Relaxed structures: InBPAs

In InBPAs, one As atom in 9 was replaced by S, Ge or Sn. All runs used one cell of 36 atoms, in which the atoms and the lattice relaxed.

InBPAs (P3m1), relaxed in MS2 (VASP):
{"group": "P3m1", "cell": {"a": 3.722, "c": 6.401}, "sites": [["As", "1b", "1/3", "2/3", 0.588], ["B", "1a", 0, 0, 0.4853], ["In", "1b", "1/3", "2/3", 0.9962], ["P", "1a", 0, 0, 0.1805]]}

S substituting for As in InBPAs (P3m1), 1 in 9, relaxed in PBEsol (VASP):
36
Lattice="-0.0359 6.5419 6.3632 -5.5956 3.2306 -6.2908 -5.6834 -3.2399 6.3632" pbc="T T T"
B -6.147 2.955 -2.926
P -5.778 3.23 -1.121
In -3.808 4.372 -0.098
In -1.825 1.117 0.018
In -9.167 0.944 0.12
In -5.523 1.083 0.064
In -7.598 4.387 0.092
In -5.717 7.646 0.092
S -8.99 0.842 2.569
As -1.989 1.061 2.629
As -3.799 4.366 2.582
As -5.604 1.066 2.657
As -7.562 4.44 2.68
As -5.744 7.588 2.68
B -7.445 -0.05 3.189
B -3.812 -0.003 3.313
B -5.654 3.259 3.291
B -1.93 3.287 3.277
B -7.529 6.52 3.326
B -3.768 6.527 3.291
B -9.435 3.865 3.438
P -7.587 0.032 5.17
P -5.63 3.208 5.229
P -1.962 3.306 5.213
P -9.488 3.408 5.242
P -3.711 6.531 5.229
P -3.801 -0.091 5.274
P -7.38 6.434 5.259
In -5.681 1.041 6.381
In -7.501 4.261 6.427
In -3.831 4.385 6.414
As -5.715 1.212 8.992
As -7.527 4.34 9.02
As -3.838 4.389 9.018
B -5.704 3.322 9.676
P -5.623 3.357 11.637

Ge substituting for As in InBPAs (P3m1), 1 in 9, relaxed in PBEsol (VASP):
{"group": "R3m", "cell": {"a": 11.073, "c": 19.254}, "sites": [["As", "3a", 0, 0, 0.2485], ["As", "3a", 0, 0, 0.5806], ["As", "18c", 0.0002, 0.3346, 0.2487], ["B", "9b", 0.2215, 0.1108, 0.9493], ["B", "9b", 0.2215, 0.4431, 0.2812], ["B", "9b", 0.222, 0.444, 0.9488], ["Ge", "3a", 0, 0, 0.9185], ["In", "3a", 0, 0, 0.113], ["In", "3a", 0, 0, 0.4451], ["In", "3a", 0, 0, 0.7842], ["In", "18c", 0.0029, 0.3351, 0.4466], ["P", "9b", 0.2181, 0.1091, 0.7156], ["P", "9b", 0.2214, 0.4427, 0.0503], ["P", "9b", 0.2217, 0.4434, 0.7176]]}

Sn substituting for As in InBPAs (P3m1), 1 in 9, relaxed in PBEsol (VASP):
{"group": "R3m", "cell": {"a": 11.133, "c": 19.311}, "sites": [["As", "3a", 0, 0, 0.2484], ["As", "3a", 0, 0, 0.58], ["As", "18c", 0.0028, 0.3361, 0.249], ["B", "9b", 0.216, 0.432, 0.618], ["B", "9b", 0.2208, 0.4417, 0.2802], ["B", "9b", 0.2219, 0.4438, 0.9494], ["In", "3a", 0, 0, 0.1121], ["In", "3a", 0, 0, 0.4444], ["In", "3a", 0, 0, 0.7772], ["In", "18c", 0.0042, 0.3351, 0.4471], ["P", "9b", 0.2203, 0.4406, 0.719], ["P", "9b", 0.221, 0.442, 0.0507], ["P", "9b", 0.2212, 0.1106, 0.7141], ["Sn", "3a", 0, 0, 0.9175]]}

Sn substituting for As in InBPAs (P3m1), 1 in 9, relaxed in MS2 (VASP):
{"group": "R3m", "cell": {"a": 11.157, "c": 19.351}, "sites": [["As", "3a", 0, 0, 0.5817], ["As", "3a", 0, 0, 0.9133], ["As", "18c", 0.003, 0.3362, 0.5823], ["B", "9b", 0.2156, 0.4312, 0.9515], ["B", "9b", 0.2207, 0.4413, 0.6135], ["B", "9b", 0.2219, 0.4437, 0.283], ["In", "3a", 0, 0, 0.1105], ["In", "3a", 0, 0, 0.4451], ["In", "3a", 0, 0, 0.7776], ["In", "18c", 0.0047, 0.3354, 0.7804], ["P", "9b", 0.2201, 0.4402, 0.0523], ["P", "9b", 0.2209, 0.4419, 0.3841], ["P", "9b", 0.221, 0.1105, 0.0472], ["Sn", "3a", 0, 0, 0.2506]]}
